Relaxed structures: BaCo2B2

One point defect at a time was put into BaCo2B2: B vacancy; C interstitial. The perfect cell has 25 atoms. Its lattice was held, and the atoms relaxed.

BaCo2B2 (I4/mmm), relaxed in PBEsol:
{"group": "I4/mmm", "cell": {"a": 3.602, "c": 11.187}, "sites": [["B", "4e", 0, 0, 0.3161], ["Ba", "2a", 0, 0, 0], ["Co", "4d", 0, 0.5, 0.25]]}

BaCo2B2 (I4/mmm), relaxed in r2SCAN+rVV10:
{"group": "I4/mmm", "cell": {"a": 3.614, "c": 11.299}, "sites": [["B", "4e", 0, 0, 0.3145], ["Ba", "2a", 0, 0, 0], ["Co", "4d", 0, 0.5, 0.25]]}

A neutral B vacancy in BaCo2B2 (I4/mmm), 25-atom cell, relaxed in r2SCAN:
{"group": "I4", "cell": {"a": 8.104, "c": 11.366}, "sites": [["B", "2a", 0, 0, 0.8861], ["B", "8c", 0.0984, 0.2977, 0.3882], ["B", "8c", 0.1027, 0.3005, 0.0114], ["Ba", "2a", 0, 0, 0.2016], ["Ba", "8c", 0.1026, 0.3001, 0.7007], ["Co", "4b", 0, 0.5, 0.45], ["Co", "8c", 0.0979, 0.7993, 0.9496], ["Co", "8c", 0.1019, 0.7984, 0.4491]]}

A neutral B vacancy in BaCo2B2 (I4/mmm), 25-atom cell, relaxed in PBEsol:
{"group": "I4", "cell": {"a": 8.055, "c": 11.187}, "sites": [["B", "2a", 0, 0, 0.8853], ["B", "8c", 0.0986, 0.2981, 0.3852], ["B", "8c", 0.1034, 0.3011, 0.0135], ["Ba", "2a", 0, 0, 0.2009], ["Ba", "8c", 0.1028, 0.3001, 0.7011], ["Co", "4b", 0, 0.5, 0.4499], ["Co", "8c", 0.0981, 0.7989, 0.95], ["Co", "8c", 0.1005, 0.8011, 0.4497]]}

A neutral C interstitial in BaCo2B2 (I4/mmm), 25-atom cell, relaxed in r2SCAN:
{"group": "I4/m", "cell": {"a": 8.104, "c": 11.366}, "sites": [["B", "4e", 0, 0, 0.1336], ["B", "16i", 0.0993, 0.2941, 0.3053], ["Ba", "2b", 0, 0, 0.5], ["Ba", "8h", 0.1105, 0.3166, 0], ["C", "2a", 0, 0, 0], ["Co", "4d", 0, 0.5, 0.25], ["Co", "16i", 0.0988, 0.8013, 0.2396]]}

A neutral C interstitial in BaCo2B2 (I4/mmm), 25-atom cell, relaxed in PBEsol:
{"group": "I4/m", "cell": {"a": 8.055, "c": 11.187}, "sites": [["B", "4e", 0, 0, 0.1354], ["B", "16i", 0.0997, 0.2947, 0.308], ["Ba", "2b", 0, 0, 0.5], ["Ba", "8h", 0.1104, 0.3164, 0], ["C", "2a", 0, 0, 0], ["Co", "4d", 0, 0.5, 0.25], ["Co", "16i", 0.0984, 0.802, 0.2406]]}

A neutral C interstitial in BaCo2B2 (I4/mmm), 25-atom cell, relaxed in r2SCAN+rVV10:
{"group": "I4/m", "cell": {"a": 8.081, "c": 11.299}, "sites": [["B", "4e", 0, 0, 0.1342], ["B", "16i", 0.0994, 0.2942, 0.3063], ["Ba", "2b", 0, 0, 0.5], ["Ba", "8h", 0.1108, 0.3172, 0], ["C", "2a", 0, 0, 0], ["Co", "4d", 0, 0.5, 0.25], ["Co", "16i", 0.0988, 0.8014, 0.2399]]}
